Relaxed structures: WGeSi

In WGeSi, one Ge atom in 8 (next to 5 Ge and 5 W) was replaced by Ga, In or Bi. All runs used one cell of 24 atoms, in which the atoms and the lattice relaxed.

Ga substituting for Ge (next to 5 Ge and 5 W) in WGeSi (Amm2), 1 in 8, relaxed in PBEsol:
24
Lattice="-6.4965 0 0 0 -6.5076 0 3.2483 3.2538 8.0174" pbc="T T T"
Ge -4.889 -4.859 1.312
Ge -1.608 -4.859 1.312
Ge -4.889 -1.648 1.312
Ge -1.608 -1.648 1.312
Si -3.248 -3.254 2.732
Si 0 -3.254 2.749
Ge -3.248 0 2.708
Ga 0 0 2.686
W -1.636 -4.826 4.042
W 1.636 -4.826 4.042
W -1.636 -1.682 4.042
W 1.636 -1.682 4.042
Si -3.248 -3.254 5.339
Si 0 -3.254 5.344
Ge 0 0 5.32
Ge -3.248 0 5.363
Si -1.62 -1.663 6.682
Si 1.62 -1.663 6.682
Si -1.62 1.663 6.682
Si 1.62 1.663 6.682
W -3.248 -3.254 7.945
W 0 -3.254 7.959
W -3.248 0 7.981
W 0 0 7.975

In substituting for Ge (next to 5 Ge and 5 W) in WGeSi (Amm2), 1 in 8, relaxed in PBEsol:
24
Lattice="-6.5268 0 0 0 -6.5473 0 3.2634 3.2736 8.0858" pbc="T T T"
Ge -4.882 -4.858 1.293
Ge -1.645 -4.858 1.293
Ge -4.882 -1.689 1.293
Ge -1.645 -1.689 1.293
Ge -3.263 0 2.743
In 0 0 2.679
Si -3.263 -3.274 2.778
Si 0 -3.274 2.789
W -4.86 -4.83 4.106
W -1.666 -4.83 4.106
W -4.86 -1.717 4.106
W -1.666 -1.717 4.106
Si -3.263 -3.274 5.401
Si 0 -3.274 5.401
Ge -3.263 0 5.417
Ge 0 0 5.387
Si -1.634 -1.681 6.735
Si 1.634 -1.681 6.735
Si -1.634 1.681 6.735
Si 1.634 1.681 6.735
W -3.263 -3.274 7.98
W 0 -3.274 8.025
W -3.263 0 8.046
W 0 0 8.018

Bi substituting for Ge (next to 5 Ge and 5 W) in WGeSi (Amm2), 1 in 8, relaxed in PBEsol:
24
Lattice="-6.5576 0 0 0 -6.5868 0 3.2788 3.2934 8.1241" pbc="T T T"
Ge -4.86 -4.846 1.268
Ge -1.698 -4.846 1.268
Ge -4.86 -1.74 1.268
Ge -1.698 -1.74 1.268
Bi 0 0 2.699
Si -3.279 -3.293 2.823
Si 0 -3.293 2.812
Ge -3.279 0 2.771
W -4.886 -4.852 4.127
W -1.672 -4.852 4.127
W -4.886 -1.734 4.127
W -1.672 -1.734 4.127
Si -3.279 -3.293 5.44
Si 0 -3.293 5.433
Ge -3.279 0 5.445
Ge 0 0 5.48
Si -1.65 -1.702 6.762
Si 1.65 -1.702 6.762
Si -1.65 1.702 6.762
Si 1.65 1.702 6.762
W -3.279 -3.293 8.005
W 0 0 8.046
W 0 -3.293 8.065
W -3.279 0 8.089
